Orthorhombic MgZn3Te2SSe from first principles

This crystal was modelled from MgZn3S3Se (Amm2; itself made from ZnS by substitution) by replacing 66.7% of the S by Te in an ordered pattern.

r2SCAN: meta-GGA DFT, gave the structure
HSE06: hybrid DFT, relaxed for itself
PBEsol: plane-wave DFT, relaxed for itself
DD-r2SCANH+SOC: dielectric-dependent hybrid DFT, at the r2SCAN geometry

Computing times, on virtual CPUs of a shared AMD EPYC server
Method | k-points | One run
r2SCAN | 6×4×4 | 72 s on 1 CPU
PBEsol | 6×4×4 | 40 s on 1 CPU
r2SCAN+rVV10 | 6×4×4 | 39 s on 1 CPU
DD-r2SCANH+SOC | 3×2×2 | 3.9 min on 2 CPUs
HSE06 | 4×3×3 | 96 s on 1 CPU
One run is the wall time to compute the 8-atom cell from scratch, at fixed geometry with those k-points, plus any analysis of its bands, orbitals and charges, which differs between methods. One run of DD-r2SCANH+SOC leaves out the run for its permittivity. Semilocal runs correct the energies, forces and stresses of HSE06 for a coarse k-mesh, and a single run's time leaves them out.

The formation energy's elemental references include the S8 molecule. DD-r2SCANH is a dielectric-dependent global hybrid on r2SCAN, whose share of exact exchange is 1/ε∞. By the cell's electronic permittivity in r2SCAN, 1/ε∞ is 15.8%. The HSE06 k-mesh is coarse, which can put its gap about 0.05 eV off.

Property | r2SCAN | HSE06 | PBEsol | DD-r2SCANH+SOC
Band gap (eV) | 1.54 | 1.97 | 0.97 | 2.24
Formation energy (eV/atom) | −0.842 | −0.856 | −0.659 | n/a
Volume per atom (Å³) | 25.70 | 26.01 | 25.23 | n/a
Mean static permittivity | 9.5 | n/a | n/a | n/a
Bulk modulus (GPa) | n/a | 53 | 54 | n/a
Harmonic-mean electron mass (m_e) | 0.152 | 0.157 | 0.113 | n/a

In r2SCAN the gap is direct; the valence edge is mainly Te p.

At 0 K, r2SCAN finds no imaginary vibration at the zone centre.

The crystal is orthorhombic (Amm2). Its primitive cell in POSCAR format:
MgZn3Te2SSe
1.0
-4.2003 0 0
0 -4.1557 5.8886
0 4.1557 5.8886
Mg S Te Zn Se
1 1 2 3 1
Direct
0.5 0.9767 0.9767
0 0.868 0.868
0.5 0.8789 0.3803
0.5 0.3803 0.8789
0 0.5164 0.007
0 0.007 0.5164
0.5 0.4947 0.4947
0 0.3781 0.3781

Mg has 2 S at 2.46 and 2 Te at 2.75 Å.